Relaxed structures: ScTaO4

Films of ScTaO4 with (100) faces were cut to different thicknesses. Each has the bulk's composition, and bare surfaces. Indices refer to the conventional cell of the ordered crystal (Pmn21). The in-plane lattice was held at the bulk's, and all atoms relaxed.

The (100) surface of ScTaO4 (Pmn21), 3.9 Å film, relaxed in HSE06:
12
Lattice="6.3178 0 0 0 9.4159 0 0 0 14.9564" pbc="T T F"
O 4.743 0.53 6.293
O 1.581 4.356 6.251
O 0.014 6.987 6.686
O 3.104 7.013 6.687
Ta 1.567 6.03 7.009
Sc 4.726 8.04 6.97
Ta 4.751 1.322 7.948
Sc 1.591 3.332 7.987
O 3.214 2.305 8.27
O 6.304 2.279 8.27
O 1.574 5.238 8.663
O 4.737 9.063 8.706

The (100) surface of ScTaO4 (Pmn21), 3.9 Å film, relaxed in PBEsol:
12
Lattice="6.3206 0 0 0 9.3839 0 0 0 14.9564" pbc="T T F"
O 4.744 0.535 6.287
O 1.582 4.328 6.251
O 0.014 6.967 6.675
O 3.114 6.988 6.674
Ta 1.571 6.011 7.005
Sc 4.731 8.016 6.965
Ta 4.75 1.319 7.951
Sc 1.59 3.324 7.992
O 3.207 2.296 8.283
O 6.307 2.275 8.282
O 1.577 5.226 8.669
O 4.739 9.02 8.705

The (100) surface of ScTaO4 (Pmn21), 3.9 Å film, relaxed in r2SCAN:
12
Lattice="6.3321 0 0 0 9.4128 0 0 0 14.9564" pbc="T T F"
O 4.753 0.539 6.285
O 1.585 4.348 6.252
O 0.016 6.985 6.677
O 3.113 7.009 6.676
Ta 1.572 6.028 7.007
Sc 4.738 8.037 6.96
Ta 4.76 1.322 7.949
Sc 1.594 3.331 7.997
O 3.22 2.302 8.28
O 6.316 2.278 8.28
O 1.579 5.245 8.671
O 4.747 9.054 8.705

The (100) surface of ScTaO4 (Pmn21), 5.9 Å film, relaxed in HSE06:
18
Lattice="6.3178 0 0 0 9.4159 0 0 0 16.9128" pbc="T T F"
O 0.053 6.945 5.942
O 3.097 6.946 5.942
Sc 4.734 7.978 6.497
O 4.735 0.464 6.593
Ta 1.575 6.282 6.704
O 1.576 4.464 6.957
Ta 4.735 0.967 8.456
O 3.209 2.026 8.456
O 6.261 2.026 8.456
Sc 1.576 3.102 8.456
O 1.575 6.993 8.456
O 4.734 8.181 8.456
O 1.576 4.464 9.956
Ta 1.575 6.282 10.209
O 4.735 0.464 10.32
Sc 4.734 7.978 10.416
O 0.053 6.945 10.971
O 3.097 6.946 10.971

The (100) surface of ScTaO4 (Pmn21), 5.9 Å film, relaxed in PBEsol:
18
Lattice="6.3206 0 0 0 9.3839 0 0 0 16.9128" pbc="T T F"
O 0.053 6.923 5.934
O 3.098 6.924 5.934
Sc 4.736 7.941 6.498
O 4.737 0.457 6.584
Ta 1.576 6.27 6.716
O 1.577 4.444 6.958
Ta 4.737 0.951 8.456
O 3.209 2.016 8.456
O 6.265 2.016 8.456
Sc 1.577 3.094 8.456
O 1.576 7.016 8.456
O 4.736 8.136 8.456
O 1.577 4.444 9.955
Ta 1.576 6.27 10.197
O 4.737 0.457 10.329
Sc 4.736 7.941 10.415
O 0.053 6.923 10.979
O 3.098 6.924 10.979

The (100) surface of ScTaO4 (Pmn21), 5.9 Å film, relaxed in r2SCAN:
18
Lattice="6.3321 0 0 0 9.4128 0 0 0 16.9128" pbc="T T F"
O 0.057 6.941 5.931
O 3.101 6.942 5.93
Sc 4.745 7.966 6.491
O 4.746 0.461 6.588
Ta 1.579 6.289 6.709
O 1.58 4.465 6.956
Ta 4.746 0.961 8.456
O 3.218 2.024 8.456
O 6.273 2.024 8.456
Sc 1.579 3.103 8.456
O 1.579 7.022 8.456
O 4.745 8.159 8.456
O 1.58 4.465 9.957
Ta 1.579 6.289 10.204
O 4.746 0.461 10.325
Sc 4.745 7.966 10.421
O 0.057 6.941 10.982
O 3.101 6.942 10.982
